Computed properties of NiCu2Mn2O6 (R3)

This crystal was derived from MgAg2Mn2O6 (R-3) by replacing Mg by Ni, then replacing Ag by Cu.

Method
Structure relaxed by PBEsol in the program VASP. Also run on that structure: the hybrid HSE06 (VASP).

Computing times, on virtual CPUs of a shared AMD EPYC server
Method | k-points | One run
PBEsol (VASP) | 7×7×7 | 3 min on 6 CPUs
r2SCAN (VASP) | 7×7×7 | 13 min on 8 CPUs
TM (VASP) | 7×7×7 | 11 min on 8 CPUs
B1WC (VASP) | 3×3×3 | 10 min on 16 CPUs
HSE06 (VASP) | 3×3×3 | 11 min on 16 CPUs
One run is the wall time to compute the 11-atom cell from scratch, at fixed geometry with those k-points, plus any analysis of its bands, orbitals and charges, which differs between methods. Semilocal runs correct the energies, forces and stresses of B1WC (VASP) and HSE06 (VASP) for a coarse k-mesh, and a single run's time leaves them out.

A machine-learned potential finds that this structure, once disturbed, distorts and gains at least 94 meV per atom. The relaxed crystal lies within 0.1 Å of the higher symmetry R-3. In a test of crystals so near a higher symmetry, about one in twenty had stopped over 1 meV per atom short of its minimum. The formation energy's elemental references include antiferromagnetic fcc Mn. The HSE06 k-mesh is coarse, which can put its gap about 0.05 eV off. Bulk NiCu2Mn2O6 was computed with one antiparallel order, which can lower its symmetry. At its relaxed geometry under PBEsol, the parallel order ends within 15 meV per magnetic atom, so the true order is left open.

Properties
Band gap (eV): PBEsol gives 0.42, HSE06 gives 1.29
Formation energy (eV/atom): PBEsol gives −1.121
Spin moment per atom (μB): PBEsol gives 0.18, HSE06 gives 0.18
Volume per atom (Å³): PBEsol gives 9.62

In PBEsol the valence edge is mainly Cu d and O p; the conduction edge is mainly Mn d and Ni d. PBEsol+DMFT in the program w2dynamics has no result, as it moved more charge than its fixed density allows.

Stability
At 0 K, the machine-learned potential PET-OMat-S+D3(BJ) finds it unstable, with imaginary vibration at the zone centre (down to 116i cm⁻¹).

Structure
The crystal is trigonal (R3). Its primitive cell in JSON:
{"lattice_angstrom": [[-4.9366, 0.0, 0.0], [2.4683, -4.2752, 0.0], [2.4683, 1.4251, 5.0158]], "species": ["O", "O", "O", "O", "O", "O", "Ni", "Mn", "Mn", "Cu", "Cu"], "fractional": [[0.787, 0.0621, 0.2121], [0.2138, 0.9402, 0.7867], [0.4872, 0.4251, 0.2121], [0.5131, 0.5729, 0.7867], [0.15, 0.725, 0.2121], [0.8465, 0.2736, 0.7867], [0.0013, 0.0007, 0.002], [0.3172, 0.6586, 0.9758], [0.6829, 0.3415, 0.0244], [0.6699, 0.8349, 0.5048], [0.331, 0.1655, 0.4965]]}